LiFeSe2 (P63mc)

LiFeSe2 was modelled from LiFeO2 (I41/amd) by replacing O by Se, then relaxing it anew from a structure of space group P63mc.

PBEsol: plane-wave DFT (VASP), gave the structure
SevenNet-0: machine-learned potential, relaxed for itself
r2SCAN: meta-GGA DFT (VASP), at the PBEsol geometry

Computing times, on virtual CPUs of a shared Intel Xeon server
Method | k-points | One run
PBEsol (VASP) | 12×12×3 | 3.5 min on 1 CPU
r2SCAN (VASP) | 12×12×3 | 29 min on 2 CPUs
SevenNet-0 | n/a | under 1 s on 1 CPU
One run is the wall time to compute the 8-atom cell from scratch, at fixed geometry with those k-points, plus any analysis of its bands, orbitals and charges, which differs between methods.

The density of states is a broadened average over interpolated bands, and can be 20% or more from the value at the Fermi level itself. Bulk LiFeSe2 (P63mc) was computed with parallel spins. At its relaxed geometry under PBEsol, the lower of two antiparallel starts ends within 15 meV per magnetic atom, so the true order is left open.

The crystal is hexagonal (P63mc). Its primitive cell in POSCAR format:
LiFeSe2
1.0
3.554 0 0
-1.777 3.0778 0
0 0 11.8781
Li Se Fe
2 4 2
Direct
0.6667 0.3333 0.7517
0.3333 0.6667 0.2517
0.6667 0.3333 0.3923
0 0 0.6012
0 0 0.1012
0.3333 0.6667 0.8923
0.6667 0.3333 0.9958
0.3333 0.6667 0.4958

At 0 K, SevenNet-0 finds no imaginary vibration in a supercell of 32 atoms.

Band gap (eV): PBEsol gives 0.00, r2SCAN gives 0.52
Formation energy (eV/atom): PBEsol gives −0.583, SevenNet-0 gives −0.600
Spin moment per atom (μB): PBEsol gives 0.25, r2SCAN gives 0.25
Volume per atom (Å³): PBEsol gives 16.24, SevenNet-0 gives 17.32
Bulk modulus (GPa): SevenNet-0 gives 56
Density of states at E_F (states/eV per atom): PBEsol gives 0.92

It has no band gap in PBEsol, and the states at the Fermi level are mainly Fe d. LDA in the program GPAW has no result, as it didn't converge within the allowed steps.